Relaxed structures: Ta3Al2C

Films of Ta3Al2C with (001) faces were cut to different thicknesses. Each has the bulk's composition, and bare surfaces. The in-plane lattice was held at the bulk's, and all atoms relaxed.

Ta3Al2C (P4132), relaxed in r2SCAN+SOC:
{"group": "P4_132", "cell": {"a": 7.055}, "sites": [["Al", "8c", 0.0704, 0.0704, 0.0704], ["C", "4a", 0.125, 0.625, 0.875], ["Ta", "12d", 0.0452, 0.875, 0.7048]]}

The (001) surface of Ta3Al2C (P4132), 3.5 Å film, relaxed in r2SCAN:
12
Lattice="7.0587 0 0 0 7.0587 0 0 0 15.8798" pbc="T T F"
Ta 0.908 1.924 6.65
Al 6.423 6.514 6.671
C 2.707 1.063 7.159
Ta 5.772 3.831 7.304
Al 1.379 4.697 7.313
Ta 3.749 6.333 7.63
Ta 3.309 2.804 8.25
Ta 1.286 0.302 8.576
Al 5.68 1.167 8.567
C 4.352 4.593 8.721
Al 0.636 2.984 9.208
Ta 6.151 5.454 9.23

The (001) surface of Ta3Al2C (P4132), 3.5 Å film, relaxed in PBEsol:
12
Lattice="7.0298 0 0 0 7.0298 0 0 0 15.8798" pbc="T T F"
Ta 0.893 1.923 6.663
Al 6.387 6.486 6.66
C 2.698 1.045 7.156
Ta 5.765 3.815 7.321
Al 1.392 4.688 7.32
Ta 3.745 6.304 7.64
Ta 3.285 2.79 8.24
Ta 1.265 0.3 8.559
Al 5.638 1.173 8.56
C 4.332 4.56 8.724
Al 0.643 2.972 9.22
Ta 6.137 5.438 9.217

The (001) surface of Ta3Al2C (P4132), 3.5 Å film, relaxed in r2SCAN+SOC:
12
Lattice="7.0551 0 0 0 7.0551 0 0 0 15.8798" pbc="T T F"
Ta 0.907 1.923 6.649
Al 6.425 6.513 6.671
C 2.701 1.061 7.163
Ta 5.765 3.833 7.287
Al 1.374 4.695 7.316
Ta 3.743 6.323 7.629
Ta 3.312 2.795 8.251
Ta 1.29 0.306 8.593
Al 5.681 1.168 8.564
C 4.354 4.588 8.717
Al 0.63 2.986 9.209
Ta 6.148 5.451 9.231

The (001) surface of Ta3Al2C (P4132), 5.3 Å film, relaxed in r2SCAN:
18
Lattice="7.0587 0 0 0 7.0587 0 0 0 17.6373" pbc="T T F"
Ta 0.879 1.895 6.588
Al 6.494 6.48 6.673
C 2.535 0.854 7.033
Ta 5.683 3.924 7.338
Al 1.333 4.636 7.348
Ta 3.778 6.323 7.707
Ta 3.259 2.649 8.146
Al 5.793 1.263 8.384
Ta 1.379 0.385 8.819
C 4.292 4.531 8.819
Al 0.502 3.03 9.253
Ta 6.174 5.564 9.491
Ta 2.501 5.046 9.93
Al 4.187 0.432 10.29
Ta 4.9 3.14 10.3
C 0.911 6.289 10.604
Ta 6.928 0.885 11.049
Al 2.344 2.329 10.964

The (001) surface of Ta3Al2C (P4132), 5.3 Å film, relaxed in PBEsol:
18
Lattice="7.0298 0 0 0 7.0298 0 0 0 17.6373" pbc="T T F"
Ta 0.867 1.905 6.61
Al 6.47 6.457 6.672
C 2.523 0.855 7.042
Ta 5.676 3.895 7.348
Al 1.347 4.634 7.343
Ta 3.771 6.299 7.718
Ta 3.244 2.642 8.152
Al 5.757 1.25 8.383
Ta 1.375 0.383 8.819
C 4.279 4.508 8.819
Al 0.507 3.03 9.254
Ta 6.145 5.543 9.485
Ta 2.488 5.016 9.919
Al 4.153 0.411 10.294
Ta 4.892 3.111 10.289
C 0.902 6.264 10.596
Ta 6.882 0.89 11.028
Al 2.33 2.317 10.965

The (001) surface of Ta3Al2C (P4132), 5.3 Å film, relaxed in r2SCAN+SOC:
18
Lattice="7.0551 0 0 0 7.0551 0 0 0 17.6373" pbc="T T F"
Ta 0.879 1.905 6.59
Al 6.492 6.473 6.673
C 2.536 0.855 7.038
Ta 5.68 3.913 7.338
Al 1.327 4.639 7.35
Ta 3.778 6.312 7.7
Ta 3.248 2.651 8.143
Al 5.794 1.264 8.38
Ta 1.384 0.379 8.819
C 4.292 4.527 8.819
Al 0.5 3.024 9.258
Ta 6.167 5.571 9.494
Ta 2.507 5.041 9.937
Al 4.18 0.437 10.287
Ta 4.905 3.139 10.3
C 0.909 6.283 10.6
Ta 6.914 0.884 11.047
Al 2.346 2.327 10.964

The (001) surface of Ta3Al2C (P4132), 7.0 Å film, relaxed in r2SCAN:
24
Lattice="7.0587 0 0 0 7.0587 0 0 0 19.3948" pbc="T T F"
Ta 0.881 1.9 6.637
Al 6.526 6.47 6.653
C 2.486 0.823 7.063
Ta 5.659 3.856 7.263
Al 1.339 4.639 7.329
Ta 3.828 6.363 7.637
Ta 3.271 2.592 8.157
Al 5.814 1.255 8.397
C 4.368 4.501 8.715
Ta 1.422 0.302 8.912
Al 0.541 3.017 9.217
Ta 6.217 5.597 9.46
Ta 2.687 4.992 9.935
Al 4.07 0.513 10.178
Ta 4.952 3.227 10.483
C 0.838 6.087 10.68
Al 2.285 2.275 10.997
Ta 6.801 0.937 11.238
Ta 0.299 4.225 11.758
Al 4.868 5.949 12.066
Ta 2.13 6.732 12.132
C 6.016 2.706 12.331
Al 2.997 4.118 12.742
Ta 4.411 1.629 12.758

The (001) surface of Ta3Al2C (P4132), 7.0 Å film, relaxed in PBEsol:
24
Lattice="7.0298 0 0 0 7.0298 0 0 0 19.3948" pbc="T T F"
Al 6.496 6.449 6.642
Ta 0.87 1.922 6.66
C 2.465 0.82 7.075
Ta 5.661 3.843 7.276
Al 1.356 4.647 7.344
Ta 3.807 6.324 7.649
Ta 3.258 2.581 8.164
Al 5.782 1.252 8.387
C 4.346 4.473 8.722
Ta 1.416 0.301 8.917
Al 0.537 3.017 9.224
Ta 6.183 5.576 9.452
Ta 2.668 4.968 9.942
Al 4.052 0.498 10.171
Ta 4.931 3.214 10.478
C 0.831 6.072 10.672
Al 2.268 2.263 11.008
Ta 6.773 0.934 11.231
Ta 0.292 4.221 11.746
Al 4.871 5.898 12.051
Ta 2.147 6.702 12.119
C 5.98 2.695 12.32
Ta 4.385 1.592 12.735
Al 2.982 4.095 12.753

The (001) surface of Ta3Al2C (P4132), 7.0 Å film, relaxed in r2SCAN+SOC:
24
Lattice="7.0551 0 0 0 7.0551 0 0 0 19.3948" pbc="T T F"
Ta 0.877 1.901 6.638
Al 6.522 6.472 6.647
C 2.482 0.823 7.068
Ta 5.662 3.858 7.261
Al 1.341 4.639 7.325
Ta 3.821 6.354 7.636
Ta 3.269 2.593 8.16
Al 5.812 1.255 8.396
C 4.367 4.498 8.717
Ta 1.423 0.307 8.919
Al 0.542 3.018 9.217
Ta 6.213 5.598 9.455
Ta 2.685 4.984 9.939
Al 4.07 0.509 10.178
Ta 4.951 3.221 10.476
C 0.839 6.085 10.678
Al 2.284 2.273 10.999
Ta 6.796 0.935 11.235
Ta 0.293 4.229 11.758
Al 4.868 5.944 12.07
Ta 2.134 6.725 12.134
C 6.01 2.705 12.327
Al 2.995 4.111 12.747
Ta 4.404 1.626 12.757

The (001) surface of Ta3Al2C (P4132), 8.8 Å film, relaxed in r2SCAN:
30
Lattice="7.0587 0 0 0 7.0587 0 0 0 21.1523" pbc="T T F"
Ta 0.9 1.922 6.612
Al 6.538 6.496 6.628
C 2.524 0.86 7.039
Ta 5.681 3.869 7.267
Al 1.353 4.654 7.309
Ta 3.796 6.362 7.635
Ta 3.274 2.618 8.198
Al 5.807 1.273 8.38
C 4.374 4.453 8.736
Ta 1.426 0.321 8.874
Al 0.53 3.031 9.194
Ta 6.158 5.638 9.398
Ta 2.703 5.009 9.953
Al 4.061 0.53 10.181
Ta 5.002 3.238 10.576
C 0.844 6.138 10.576
Al 2.295 2.296 10.971
Ta 6.774 0.938 11.199
Ta 0.344 4.394 11.754
Al 4.795 5.824 11.958
Ta 2.086 6.72 12.279
C 6.218 2.609 12.416
Al 3.038 4.043 12.772
Ta 4.382 1.51 12.954
Ta 1.068 2.031 13.517
Al 6.419 6.647 13.843
Ta 5.634 3.916 13.885
C 2.624 0.759 14.114
Al 1.202 4.773 14.524
Ta 3.687 6.194 14.54

The (001) surface of Ta3Al2C (P4132), 8.8 Å film, relaxed in PBEsol:
30
Lattice="7.0298 0 0 0 7.0298 0 0 0 21.1523" pbc="T T F"
Ta 0.888 1.932 6.635
Al 6.515 6.467 6.627
C 2.499 0.85 7.051
Ta 5.671 3.851 7.281
Al 1.372 4.647 7.319
Ta 3.783 6.33 7.653
Ta 3.263 2.598 8.212
Al 5.78 1.265 8.379
C 4.351 4.429 8.745
Ta 1.425 0.319 8.887
Al 0.525 3.028 9.204
Ta 6.127 5.613 9.401
Ta 2.688 4.989 9.96
Al 4.04 0.525 10.179
Ta 4.983 3.226 10.576
C 0.837 6.109 10.576
Al 2.282 2.283 10.974
Ta 6.747 0.93 11.193
Ta 0.341 4.369 11.751
Al 4.785 5.797 11.949
Ta 2.076 6.697 12.266
C 6.186 2.593 12.407
Al 3.023 4.023 12.773
Ta 4.355 1.505 12.94
Ta 1.058 2.026 13.499
Al 6.404 6.644 13.834
Ta 5.608 3.914 13.871
C 2.607 0.741 14.102
Al 1.194 4.757 14.525
Ta 3.689 6.161 14.517

The (001) surface of Ta3Al2C (P4132), 8.8 Å film, relaxed in r2SCAN+SOC:
30
Lattice="7.0551 0 0 0 7.0551 0 0 0 21.1523" pbc="T T F"
Ta 0.898 1.919 6.616
Al 6.529 6.495 6.625
C 2.532 0.864 7.051
Ta 5.683 3.861 7.272
Al 1.351 4.653 7.306
Ta 3.794 6.35 7.634
Ta 3.269 2.622 8.201
Al 5.805 1.272 8.379
C 4.373 4.452 8.739
Ta 1.424 0.319 8.875
Al 0.53 3.03 9.195
Ta 6.154 5.637 9.397
Ta 2.7 5.004 9.956
Al 4.058 0.531 10.182
Ta 5 3.237 10.576
C 0.844 6.135 10.576
Al 2.294 2.294 10.971
Ta 6.767 0.936 11.197
Ta 0.346 4.39 11.755
Al 4.794 5.821 11.957
Ta 2.083 6.716 12.278
C 6.216 2.609 12.413
Al 3.036 4.041 12.773
Ta 4.386 1.505 12.951
Ta 1.059 2.031 13.518
Al 6.417 6.643 13.846
Ta 5.625 3.92 13.881
C 2.628 0.768 14.101
Al 1.204 4.766 14.527
Ta 3.683 6.19 14.537
